Relaxed structures: Ca6Sn2O

Superlattices of Ca6Sn2O and Sr6Sn2O were built with (0001) interfaces. Each has n planes of Ca and then n of Sr, and n was varied. Indices refer to the conventional cell of the ordered crystal (P-3m1). Each stands free: its atoms and lattice relaxed, so the two kinds of layer share one in-plane lattice. The two pure crystals are given unstrained, in the same structure.

Ca6Sn2O (P-3m1), relaxed in PBEsol (our DFT code):
{"group": "P-3m1", "cell": {"a": 6.871, "c": 5.635}, "sites": [["Ca", "6i", 0.1637, 0.3275, 0.2417], ["O", "1a", 0, 0, 0], ["Sn", "2d", "1/3", "2/3", 0.7506]]}

Ca6Sn2O (P-3m1), relaxed in SOGGA (VASP):
{"group": "P-3m1", "cell": {"a": 6.871, "c": 5.633}, "sites": [["Ca", "6i", 0.164, 0.328, 0.2417], ["O", "1a", 0, 0, 0], ["Sn", "2d", "1/3", "2/3", 0.7503]]}

Sr3Ca3Sn2O (P3m1), 1 + 1 superlattice, relaxed in SOGGA (VASP):
{"group": "P3m1", "cell": {"a": 7.09, "c": 5.845}, "sites": [["Ca", "3d", 0.3248, 0.1624, 0.2376], ["O", "1a", 0, 0, 0.0151], ["Sn", "1b", "1/3", "2/3", 0.25], ["Sn", "1c", "2/3", "1/3", 0.755], ["Sr", "3d", 0.1673, 0.3346, 0.7557]]}

Sr3Ca3Sn2O (P3m1), 1 + 1 superlattice, relaxed in r2SCAN (VASP):
{"group": "P3m1", "cell": {"a": 7.177, "c": 5.927}, "sites": [["Ca", "3d", 0.1614, 0.3228, 0.7626], ["O", "1a", 0, 0, 0.9872], ["Sn", "1b", "1/3", "2/3", 0.2429], ["Sn", "1c", "2/3", "1/3", 0.7493], ["Sr", "3d", 0.3334, 0.1667, 0.2443]]}

Sr3Ca3Sn2O (P-3m1), 2 + 2 superlattice, relaxed in SOGGA (VASP):
{"group": "P-3m1", "cell": {"a": 7.084, "c": 11.659}, "sites": [["Ca", "6i", 0.1633, 0.3265, 0.6246], ["O", "2c", 0, 0, 0.2607], ["Sn", "2d", "1/3", "2/3", 0.3835], ["Sn", "2d", "1/3", "2/3", 0.8655], ["Sr", "6i", 0.1668, 0.3337, 0.134]]}

Sr3Ca3Sn2O (P-3m1), 2 + 2 superlattice, relaxed in r2SCAN (VASP):
{"group": "P-3m1", "cell": {"a": 7.171, "c": 11.82}, "sites": [["Ca", "6i", 0.1625, 0.325, 0.6241], ["O", "2c", 0, 0, 0.2604], ["Sn", "2d", "1/3", "2/3", 0.3841], ["Sn", "2d", "1/3", "2/3", 0.8647], ["Sr", "6i", 0.1661, 0.3321, 0.1344]]}

Sr6Sn2O (P-3m1), relaxed in SOGGA (VASP):
{"group": "P-3m1", "cell": {"a": 7.296, "c": 6.015}, "sites": [["O", "1a", 0, 0, 0], ["Sn", "2d", "1/3", "2/3", 0.7521], ["Sr", "6i", 0.166, 0.332, 0.2408]]}

Sr6Sn2O (P-3m1), relaxed in r2SCAN (VASP):
{"group": "P-3m1", "cell": {"a": 7.392, "c": 6.107}, "sites": [["O", "1a", 0, 0, 0], ["Sn", "2d", "1/3", "2/3", 0.7519], ["Sr", "6i", 0.1652, 0.3303, 0.2408]]}
